CdHg5SeS5 (Pm)

This crystal was built from CdHg5Te6 (Pm; itself made from HgTe by substitution) by replacing Te by S, then replacing 16.7% of the S by Se in an ordered pattern.

The DFT code relaxed the cell in PBE, with the DFT code's soft PAW datasets, plane waves to 420 eV, Gaussian smearing of 0.02 eV. A copy was also relaxed with the machine-learned potential SevenNet-0+D3(BJ).

Computing times, on virtual CPUs of a shared Intel Xeon (Granite Rapids) server
Method | k-points | One run
PBE | 4×6×3 | 3.6 min on 1 CPU
r2SCAN | 4×6×3 | 77 s on 1 CPU
SevenNet-0+D3(BJ) | n/a | under 1 s on 1 CPU
One run is the wall time to compute the 12-atom cell from scratch, at fixed geometry with those k-points, plus any analysis of its bands, orbitals and charges, which differs between methods.

The formation energy's elemental references include the S8 molecule.

Property | Method and value
Formation energy (eV/atom) | PBE gives −0.236, SevenNet-0+D3(BJ) gives −0.267
Volume per atom (Å³) | PBE gives 27.35, SevenNet-0+D3(BJ) gives 26.49

It has no band gap in PBE.

At 0 K, SevenNet-0+D3(BJ) finds a vibration that is very soft or unstable. Its PBE energy of mixing from CdHg5S6 and CdHg5Se6 in the Pm structure is +7 meV/atom.

The crystal is monoclinic (Pm). Its primitive cell in extended XYZ format, in Å:
12
Lattice="0 7.3759 0.0009 4.2634 0 0 0 0.007 -10.4353" pbc="T T T"
Cd 2.132 6.084 -3.548
Se 0 7.364 -2.608
S 2.132 1.255 -9.526
S 0 2.474 -6.093
S 2.132 3.701 -2.609
S 0 4.911 -9.568
S 2.132 6.139 -6.115
Hg 0 0.014 -10.347
Hg 2.132 1.238 -6.924
Hg 0 2.516 -3.5
Hg 2.132 3.689 -0.007
Hg 0 4.916 -6.979

Cd has 2 S at 2.56 to 2.57 and 2 Se at 2.66 Å.